Relaxed structures: La2Pd4Al3Si

Biaxial strain was applied to La2Pd4Al3Si in the (100) plane. Positive strain is tensile. Indices refer to the conventional cell of the ordered crystal (P-4m2). The atoms and the rest of the lattice relaxed, so that the only stress is the imposed one.

La2Pd4Al3Si (P-4m2), relaxed in rMS-RPBEl (VASP):
{"group": "P-4m2", "cell": {"a": 4.381, "c": 10.086}, "sites": [["Al", "1c", 0.5, 0.5, 0.5], ["Al", "2g", 0, 0.5, 0.8753], ["La", "2g", 0, 0.5, 0.255], ["Pd", "1a", 0, 0, 0], ["Pd", "1b", 0.5, 0.5, 0], ["Pd", "2g", 0, 0.5, 0.6221], ["Si", "1d", 0, 0, 0.5]]}

La2Pd4Al3Si (P-4m2), relaxed in HSE06 (our DFT code):
{"group": "P-4m2", "cell": {"a": 4.398, "c": 9.992}, "sites": [["Al", "1c", 0.5, 0.5, 0.5], ["Al", "2g", 0, 0.5, 0.8776], ["La", "2g", 0, 0.5, 0.2558], ["Pd", "1a", 0, 0, 0], ["Pd", "1b", 0.5, 0.5, 0], ["Pd", "2g", 0, 0.5, 0.6222], ["Si", "1d", 0, 0, 0.5]]}

La2Pd4Al3Si (P-4m2), +0.8% biaxial strain in the (100) plane, relaxed in r2SCAN (our DFT code):
{"group": "Pmm2", "cell": {"a": 4.349, "b": 4.42, "c": 10.158}, "sites": [["Al", "1b", 0, 0.5, 0.877], ["Al", "1c", 0.5, 0, 0.1238], ["Al", "1d", 0.5, 0.5, 0.499], ["La", "1b", 0, 0.5, 0.2551], ["La", "1c", 0.5, 0, 0.7443], ["Pd", "1a", 0, 0, 0.9982], ["Pd", "1b", 0, 0.5, 0.6235], ["Pd", "1c", 0.5, 0, 0.3771], ["Pd", "1d", 0.5, 0.5, 0.002], ["Si", "1a", 0, 0, 0.5002]]}

La2Pd4Al3Si (P-4m2), +0.8% biaxial strain in the (100) plane, relaxed in PBEsol (our DFT code):
{"group": "Pmm2", "cell": {"a": 4.305, "b": 4.375, "c": 10.105}, "sites": [["Al", "1b", 0, 0.5, 0.8745], ["Al", "1c", 0.5, 0, 0.1261], ["Al", "1d", 0.5, 0.5, 0.4988], ["La", "1b", 0, 0.5, 0.255], ["La", "1c", 0.5, 0, 0.7443], ["Pd", "1a", 0, 0, 0.9982], ["Pd", "1b", 0, 0.5, 0.6234], ["Pd", "1c", 0.5, 0, 0.3771], ["Pd", "1d", 0.5, 0.5, 0.0021], ["Si", "1a", 0, 0, 0.5005]]}

La2Pd4Al3Si (P-4m2), +0.8% biaxial strain in the (100) plane, relaxed in rMS-RPBEl (VASP):
{"group": "Pmm2", "cell": {"a": 4.347, "b": 4.416, "c": 10.165}, "sites": [["Al", "1b", 0, 0.5, 0.8756], ["Al", "1c", 0.5, 0, 0.1251], ["Al", "1d", 0.5, 0.5, 0.4989], ["La", "1b", 0, 0.5, 0.2552], ["La", "1c", 0.5, 0, 0.7441], ["Pd", "1a", 0, 0, 0.9981], ["Pd", "1b", 0, 0.5, 0.6226], ["Pd", "1c", 0.5, 0, 0.3779], ["Pd", "1d", 0.5, 0.5, 0.0021], ["Si", "1a", 0, 0, 0.5004]]}

La2Pd4Al3Si (P-4m2), +0.8% biaxial strain in the (100) plane, relaxed in r2SCAN+SOC (our DFT code):
{"group": "Pmm2", "cell": {"a": 4.348, "b": 4.415, "c": 10.171}, "sites": [["Al", "1b", 0, 0.5, 0.8767], ["Al", "1c", 0.5, 0, 0.1238], ["Al", "1d", 0.5, 0.5, 0.4993], ["La", "1b", 0, 0.5, 0.2556], ["La", "1c", 0.5, 0, 0.7438], ["Pd", "1a", 0, 0, 0.9983], ["Pd", "1b", 0, 0.5, 0.6236], ["Pd", "1c", 0.5, 0, 0.3769], ["Pd", "1d", 0.5, 0.5, 0.0019], ["Si", "1a", 0, 0, 0.5001]]}

La2Pd4Al3Si (P-4m2), +0.8% biaxial strain in the (100) plane, relaxed in HSE06 (our DFT code):
{"group": "Pmm2", "cell": {"a": 4.357, "b": 4.43, "c": 10.083}, "sites": [["Al", "1b", 0, 0.5, 0.878], ["Al", "1c", 0.5, 0, 0.1231], ["Al", "1d", 0.5, 0.5, 0.4985], ["La", "1b", 0, 0.5, 0.256], ["La", "1c", 0.5, 0, 0.7433], ["Pd", "1a", 0, 0, 0.9973], ["Pd", "1b", 0, 0.5, 0.6228], ["Pd", "1c", 0.5, 0, 0.3778], ["Pd", "1d", 0.5, 0.5, 0.0031], ["Si", "1a", 0, 0, 0.5001]]}

La2Pd4Al3Si (P-4m2), +1.6% biaxial strain in the (100) plane, relaxed in r2SCAN (our DFT code):
{"group": "Pmm2", "cell": {"a": 4.318, "b": 4.455, "c": 10.238}, "sites": [["Al", "1b", 0, 0.5, 0.8773], ["Al", "1c", 0.5, 0, 0.1239], ["Al", "1d", 0.5, 0.5, 0.4983], ["La", "1b", 0, 0.5, 0.2554], ["La", "1c", 0.5, 0, 0.7434], ["Pd", "1a", 0, 0, 0.9964], ["Pd", "1b", 0, 0.5, 0.624], ["Pd", "1c", 0.5, 0, 0.377], ["Pd", "1d", 0.5, 0.5, 0.004], ["Si", "1a", 0, 0, 0.5003]]}

La2Pd4Al3Si (P-4m2), +1.6% biaxial strain in the (100) plane, relaxed in PBEsol (our DFT code):
{"group": "Pmm2", "cell": {"a": 4.272, "b": 4.41, "c": 10.185}, "sites": [["Al", "1b", 0, 0.5, 0.8746], ["Al", "1c", 0.5, 0, 0.1265], ["Al", "1d", 0.5, 0.5, 0.498], ["La", "1b", 0, 0.5, 0.2554], ["La", "1c", 0.5, 0, 0.7432], ["Pd", "1a", 0, 0, 0.9964], ["Pd", "1b", 0, 0.5, 0.624], ["Pd", "1c", 0.5, 0, 0.3769], ["Pd", "1d", 0.5, 0.5, 0.004], ["Si", "1a", 0, 0, 0.5009]]}

La2Pd4Al3Si (P-4m2), +1.6% biaxial strain in the (100) plane, relaxed in rMS-RPBEl (VASP):
{"group": "Pmm2", "cell": {"a": 4.316, "b": 4.451, "c": 10.246}, "sites": [["Al", "1b", 0, 0.5, 0.8758], ["Al", "1c", 0.5, 0, 0.1253], ["Al", "1d", 0.5, 0.5, 0.4981], ["La", "1b", 0, 0.5, 0.2556], ["La", "1c", 0.5, 0, 0.7431], ["Pd", "1a", 0, 0, 0.9965], ["Pd", "1b", 0, 0.5, 0.6231], ["Pd", "1c", 0.5, 0, 0.3779], ["Pd", "1d", 0.5, 0.5, 0.004], ["Si", "1a", 0, 0, 0.5007]]}

La2Pd4Al3Si (P-4m2), +1.6% biaxial strain in the (100) plane, relaxed in r2SCAN+SOC (our DFT code):
{"group": "Pmm2", "cell": {"a": 4.317, "b": 4.45, "c": 10.252}, "sites": [["Al", "1b", 0, 0.5, 0.877], ["Al", "1c", 0.5, 0, 0.124], ["Al", "1d", 0.5, 0.5, 0.4988], ["La", "1b", 0, 0.5, 0.2559], ["La", "1c", 0.5, 0, 0.7428], ["Pd", "1a", 0, 0, 0.9967], ["Pd", "1b", 0, 0.5, 0.624], ["Pd", "1c", 0.5, 0, 0.3769], ["Pd", "1d", 0.5, 0.5, 0.0037], ["Si", "1a", 0, 0, 0.5002]]}

La2Pd4Al3Si (P-4m2), +1.6% biaxial strain in the (100) plane, relaxed in HSE06 (our DFT code):
{"group": "Pmm2", "cell": {"a": 4.326, "b": 4.466, "c": 10.163}, "sites": [["Al", "1b", 0, 0.5, 0.8785], ["Al", "1c", 0.5, 0, 0.1232], ["Al", "1d", 0.5, 0.5, 0.4978], ["La", "1b", 0, 0.5, 0.2562], ["La", "1c", 0.5, 0, 0.7425], ["Pd", "1a", 0, 0, 0.9953], ["Pd", "1b", 0, 0.5, 0.6233], ["Pd", "1c", 0.5, 0, 0.3777], ["Pd", "1d", 0.5, 0.5, 0.0052], ["Si", "1a", 0, 0, 0.5002]]}

La2Pd4Al3Si (P-4m2), +2.4% biaxial strain in the (100) plane, relaxed in r2SCAN (our DFT code):
{"group": "Pmm2", "cell": {"a": 4.284, "b": 4.49, "c": 10.319}, "sites": [["Al", "1b", 0, 0.5, 0.8773], ["Al", "1c", 0.5, 0, 0.1243], ["Al", "1d", 0.5, 0.5, 0.4979], ["La", "1b", 0, 0.5, 0.2559], ["La", "1c", 0.5, 0, 0.7422], ["Pd", "1a", 0, 0, 0.9948], ["Pd", "1b", 0, 0.5, 0.6245], ["Pd", "1c", 0.5, 0, 0.3769], ["Pd", "1d", 0.5, 0.5, 0.0058], ["Si", "1a", 0, 0, 0.5004]]}

La2Pd4Al3Si (P-4m2), +2.4% biaxial strain in the (100) plane, relaxed in PBEsol (our DFT code):
{"group": "Pmm2", "cell": {"a": 4.237, "b": 4.445, "c": 10.266}, "sites": [["Al", "1b", 0, 0.5, 0.8747], ["Al", "1c", 0.5, 0, 0.1268], ["Al", "1d", 0.5, 0.5, 0.4974], ["La", "1b", 0, 0.5, 0.2559], ["La", "1c", 0.5, 0, 0.7421], ["Pd", "1a", 0, 0, 0.9948], ["Pd", "1b", 0, 0.5, 0.6246], ["Pd", "1c", 0.5, 0, 0.3768], ["Pd", "1d", 0.5, 0.5, 0.0058], ["Si", "1a", 0, 0, 0.5012]]}

La2Pd4Al3Si (P-4m2), +2.4% biaxial strain in the (100) plane, relaxed in rMS-RPBEl (VASP):
{"group": "Pmm2", "cell": {"a": 4.283, "b": 4.486, "c": 10.326}, "sites": [["Al", "1b", 0, 0.5, 0.8759], ["Al", "1c", 0.5, 0, 0.1256], ["Al", "1d", 0.5, 0.5, 0.4975], ["La", "1b", 0, 0.5, 0.2561], ["La", "1c", 0.5, 0, 0.7419], ["Pd", "1a", 0, 0, 0.9949], ["Pd", "1b", 0, 0.5, 0.6237], ["Pd", "1c", 0.5, 0, 0.3778], ["Pd", "1d", 0.5, 0.5, 0.0057], ["Si", "1a", 0, 0, 0.501]]}

La2Pd4Al3Si (P-4m2), +2.4% biaxial strain in the (100) plane, relaxed in r2SCAN+SOC (our DFT code):
{"group": "Pmm2", "cell": {"a": 4.286, "b": 4.485, "c": 10.333}, "sites": [["Al", "1b", 0, 0.5, 0.8772], ["Al", "1c", 0.5, 0, 0.1241], ["Al", "1d", 0.5, 0.5, 0.4984], ["La", "1b", 0, 0.5, 0.2563], ["La", "1c", 0.5, 0, 0.7418], ["Pd", "1a", 0, 0, 0.9951], ["Pd", "1b", 0, 0.5, 0.6245], ["Pd", "1c", 0.5, 0, 0.3769], ["Pd", "1d", 0.5, 0.5, 0.0054], ["Si", "1a", 0, 0, 0.5003]]}

La2Pd4Al3Si (P-4m2), +2.4% biaxial strain in the (100) plane, relaxed in HSE06 (our DFT code):
{"group": "Pmm2", "cell": {"a": 4.294, "b": 4.501, "c": 10.243}, "sites": [["Al", "1b", 0, 0.5, 0.8786], ["Al", "1c", 0.5, 0, 0.1235], ["Al", "1d", 0.5, 0.5, 0.4975], ["La", "1b", 0, 0.5, 0.2566], ["La", "1c", 0.5, 0, 0.7414], ["Pd", "1a", 0, 0, 0.9937], ["Pd", "1b", 0, 0.5, 0.6238], ["Pd", "1c", 0.5, 0, 0.3777], ["Pd", "1d", 0.5, 0.5, 0.007], ["Si", "1a", 0, 0, 0.5002]]}

La2Pd4Al3Si (P-4m2), +2.4% biaxial strain in the (100) plane, other dimensions held, relaxed in r2SCAN (our DFT code):
{"group": "Pmm2", "cell": {"a": 4.384, "b": 4.49, "c": 10.319}, "sites": [["Al", "1b", 0, 0.5, 0.8788], ["Al", "1c", 0.5, 0, 0.1222], ["Al", "1d", 0.5, 0.5, 0.4988], ["La", "1b", 0, 0.5, 0.2558], ["La", "1c", 0.5, 0, 0.7431], ["Pd", "1a", 0, 0, 0.9971], ["Pd", "1b", 0, 0.5, 0.6228], ["Pd", "1c", 0.5, 0, 0.378], ["Pd", "1d", 0.5, 0.5, 0.0033], ["Si", "1a", 0, 0, 0.5001]]}

La2Pd4Al3Si (P-4m2), +2.4% biaxial strain in the (100) plane, other dimensions held, relaxed in PBEsol (our DFT code):
{"group": "Pmm2", "cell": {"a": 4.341, "b": 4.445, "c": 10.266}, "sites": [["Al", "1b", 0, 0.5, 0.8759], ["Al", "1c", 0.5, 0, 0.125], ["Al", "1d", 0.5, 0.5, 0.4986], ["La", "1b", 0, 0.5, 0.2557], ["La", "1c", 0.5, 0, 0.7431], ["Pd", "1a", 0, 0, 0.9971], ["Pd", "1b", 0, 0.5, 0.6229], ["Pd", "1c", 0.5, 0, 0.3778], ["Pd", "1d", 0.5, 0.5, 0.0033], ["Si", "1a", 0, 0, 0.5005]]}

La2Pd4Al3Si (P-4m2), +2.4% biaxial strain in the (100) plane, other dimensions held, relaxed in rMS-RPBEl (VASP):
{"group": "Pmm2", "cell": {"a": 4.381, "b": 4.486, "c": 10.326}, "sites": [["Al", "1b", 0, 0.5, 0.8773], ["Al", "1c", 0.5, 0, 0.1236], ["Al", "1d", 0.5, 0.5, 0.4986], ["La", "1b", 0, 0.5, 0.2558], ["La", "1c", 0.5, 0, 0.743], ["Pd", "1a", 0, 0, 0.9971], ["Pd", "1b", 0, 0.5, 0.6221], ["Pd", "1c", 0.5, 0, 0.3788], ["Pd", "1d", 0.5, 0.5, 0.0033], ["Si", "1a", 0, 0, 0.5003]]}

La2Pd4Al3Si (P-4m2), +2.4% biaxial strain in the (100) plane, other dimensions held, relaxed in r2SCAN+SOC (our DFT code):
{"group": "Pmm2", "cell": {"a": 4.38, "b": 4.485, "c": 10.333}, "sites": [["Al", "1b", 0, 0.5, 0.8783], ["Al", "1c", 0.5, 0, 0.1224], ["Al", "1d", 0.5, 0.5, 0.4992], ["La", "1b", 0, 0.5, 0.2564], ["La", "1c", 0.5, 0, 0.7425], ["Pd", "1a", 0, 0, 0.9971], ["Pd", "1b", 0, 0.5, 0.623], ["Pd", "1c", 0.5, 0, 0.3778], ["Pd", "1d", 0.5, 0.5, 0.0031], ["Si", "1a", 0, 0, 0.5]]}

La2Pd4Al3Si (P-4m2), +2.4% biaxial strain in the (100) plane, other dimensions held, relaxed in HSE06 (our DFT code):
{"group": "Pmm2", "cell": {"a": 4.395, "b": 4.501, "c": 10.243}, "sites": [["Al", "1b", 0, 0.5, 0.8802], ["Al", "1c", 0.5, 0, 0.1212], ["Al", "1d", 0.5, 0.5, 0.4983], ["La", "1b", 0, 0.5, 0.2568], ["La", "1c", 0.5, 0, 0.7421], ["Pd", "1a", 0, 0, 0.9962], ["Pd", "1b", 0, 0.5, 0.6222], ["Pd", "1c", 0.5, 0, 0.3788], ["Pd", "1d", 0.5, 0.5, 0.0043], ["Si", "1a", 0, 0, 0.5]]}
